La3Co13B2 (P6/mmm)

The starting structure is that of Y3Co13B2 (P6/mmm), with Y replaced by La.

VASP relaxed the atoms and the lattice in PBE, with PBE PAW potentials (B, Co, La), a 520 eV cutoff, Gaussian smearing of 0.1 eV and 6×6×3 k-points along the computed cell's own vectors. The spins are collinear and spin–orbit coupling is left out, so no moment has an orbital part. An atom's moment is the part within a sphere round it, so the atoms' moments needn't add up to the cell's. In a test, such moments on V to Ni lay typically 0.2 to 0.4 μB from measured ordered moments.

Computing times, on virtual CPUs of a shared Intel Xeon server
Method | k-points | Work | Runs | Total CPU time
PBE (VASP) | 6×6×3 | 1 cell of 18 atoms, relaxed | 5 | 13 h
A total includes any relaxation, mostly from another method's geometry, and further runs for band edges, spin states, other properties or references, whose cells and meshes can differ.

The PBE formation energy is against the pure elements, each relaxed by the same method, and has no fitted corrections. In a test on known compounds, such values lay typically 0.05 eV per atom from measured enthalpies, and over 0.18 in one case of ten. It doesn't show whether the crystal is stable against other compounds.

The crystal is hexagonal, P6/mmm (No. 191), with a = 5.109 Å, c = 10.736 Å. These and the sites are of the conventional cell, and the computed one has 18 atoms.

Element | Site | Position | Spin moment in PBE (μB)
B | 2c | 1/3, 2/3, 0 | −0.04
Co | 6i | 0, 1/2, 0.1335 | 0.65
Co | 4h | 1/3, 2/3, 0.3188 | 1.54
Co | 3g | 0, 1/2, 1/2 | 1.45
La | 2e | 0, 0, 0.3215 | −0.19
La | 1a | 0, 0, 0 | −0.13

Net spin moment of the 18-atom cell: PBE gives 13.04 μB
Formation energy: PBE gives −0.140 eV/atom
Volume: PBE gives 13.48 Å³ per atom

In PBE the state given has parallel spins, and no gap or one of under 0.1 eV. Its spins started with sizes of 2.5 μB on Co. The crystal was first relaxed from a start with parallel spins, and two other patterns of signs were then tried at that geometry. Both ended with much the same moments as the first. An order that wasn't tried may lie lower. The relaxation kept the symmetry of the atoms and their starting spins. Any distortions of under 0.02 Å were then averaged out.